BaPbZnO2Br2 (Cm)

This crystal was derived from BaPbHgO2Br2 (Cm) by replacing Hg by Zn.

Method
r2SCAN: meta-GGA DFT (our DFT code), gave the structure
HSE06: hybrid DFT (our DFT code), at the r2SCAN geometry
PBEsol: plane-wave DFT (our DFT code), relaxed for itself

Computing times, on virtual CPUs of a shared Intel Xeon server
Method | k-points | One run
r2SCAN (our DFT code) | 7×7×4 | 2.6 min on 1 CPU
PBEsol (our DFT code) | 7×7×4 | 1.8 min on 1 CPU
TASK (VASP) | 7×7×4 | not given
r2SCAN+rVV10 (our DFT code) | 7×7×4 | 77 s on 1 CPU
revM06 (VASP) | 4×4×2 | not given
HSE06 (our DFT code) | 4×4×2 | 79 s on 1 CPU
One run is the wall time to compute the 7-atom cell from scratch, at fixed geometry with those k-points, plus any analysis of its bands, orbitals and charges, which differs between methods.

Spin-orbit coupling is left out of the properties listed below, though the crystal holds Pb. The formation energy's elemental references include the Br2 molecule.

Structure
The crystal is monoclinic (Cm). Its primitive cell in extended XYZ format, in Å:
7
Lattice="5.8507 -2.0463 -0.0005 5.8507 2.0463 -0.0005 -4.1743 0 6.8532" pbc="T T T"
O 0.827 0 5.402
O -2.736 0 4.588
Br 5.473 0 2.747
Br 8.44 0 0.31
Ba 7.49 0 6.816
Zn -0.947 0 4.963
Pb 2.271 0 3.615

Ba has 3 Br at 3.24 to 3.35 and 3 O at 2.62 to 2.67 Å; Zn has 4 Br at 3.07 and 2 O at 1.83 Å; Pb has 3 O at 2.30 to 2.42 Å.

Properties
Property | r2SCAN | HSE06 | PBEsol
Band gap (eV) | 3.33 | 3.93 | 2.80
Formation energy (eV/atom) | −1.909 | n/a | −1.735
Volume per atom (Å³) | 23.44 | n/a | 22.56
Mean static permittivity | 16.2 | n/a | 17.0
Bulk modulus (GPa) | n/a | n/a | 38
Harmonic-mean electron mass (m_e) | n/a | n/a | 0.837

In r2SCAN the gap is direct; the valence edge is mainly O p and Br p. revM06 typically makes a semiconductor's gap 1.3 eV too wide. The hybrid revM06 in the program VASP disagrees on the band gap, giving 5.65 eV. The machine-learned potential SevenNet-l3i5 disagrees on the bulk modulus, giving 19 GPa.

Stability
At 0 K, r2SCAN finds no imaginary vibration at the zone centre.